Magnetic moments of La2TiCrCo15 (R3m)

The starting structure is that of La2TiCo16 (R3m), with the Co on one of its sites replaced by Cr.

Method
VASP relaxed the atoms and the lattice in PBE, with PBE PAW potentials (Ti_pv, Cr_pv, Co, La), a 520 eV cutoff, Gaussian smearing of 0.1 eV and 4×4×4 k-points along the computed cell's own vectors. The spins are collinear and spin–orbit coupling is left out, so no moment has an orbital part. An atom's moment is the part within a sphere round it, so the atoms' moments needn't add up to the cell's. In a test, such moments on V to Ni lay typically 0.2 to 0.4 μB from measured ordered moments.

Computing times, on virtual CPUs of a shared server
Method | k-points | Work | Runs | Total CPU time
PBE (VASP) | 4×4×4 | 1 cell of 19 atoms, relaxed | 5 | 10 h
A total includes any relaxation, mostly from another method's geometry, and further runs for band edges, spin states, other properties or references, whose cells and meshes can differ.

The PBE formation energy is against the pure elements, each relaxed by the same method, and has no fitted corrections. In a test on known compounds, such values lay typically 0.05 eV per atom from measured enthalpies, and over 0.18 in one case of ten. It doesn't show whether the crystal is stable against other compounds.

Structure
The crystal is trigonal (R3m). Its 19-atom cell in POSCAR format:
La2TiCrCo15
1.0
4.2177 2.4351 4.0981
-4.2177 2.4351 4.0981
0 -4.8702 4.0981
Ti Cr Co La
1 1 15 2
Direct
0.098 0.098 0.098
0.8988 0.8988 0.8988
0.2866 0.7131 0.9989
0.7131 0.9989 0.2866
0.9989 0.2866 0.7131
0.2866 0.9989 0.7131
0.9989 0.7131 0.2866
0.7131 0.2866 0.9989
0.9969 0.9969 0.5066
0.9969 0.5066 0.9969
0.5066 0.9969 0.9969
0.856 0.344 0.344
0.344 0.344 0.856
0.344 0.856 0.344
0.1427 0.6584 0.6584
0.6584 0.6584 0.1427
0.6584 0.1427 0.6584
0.6493 0.6493 0.6493
0.353 0.353 0.353

Spin moments in μB, in the same order of atoms:
PBE: −0.36 −1.81 1.46 1.46 1.46 1.46 1.46 1.46 1.23 1.23 1.23 1.26 1.26 1.26 1.22 1.22 1.22 −0.20 −0.21

Results
Net spin moment of the 19-atom cell: PBE gives 16.39 μB
Formation energy: PBE gives −0.055 eV/atom
Volume: PBE gives 13.29 Å³ per atom

In PBE the state given has antiparallel spins that don't cancel, and no gap or one of under 0.1 eV. Its spins started with sizes of 3 μB on Cr and 2.5 μB on Co. The crystal was relaxed from a start with parallel spins. No other order was tried, so the true one is left open. The relaxation kept the symmetry of the atoms and their starting spins. Any distortions of under 0.02 Å were then averaged out.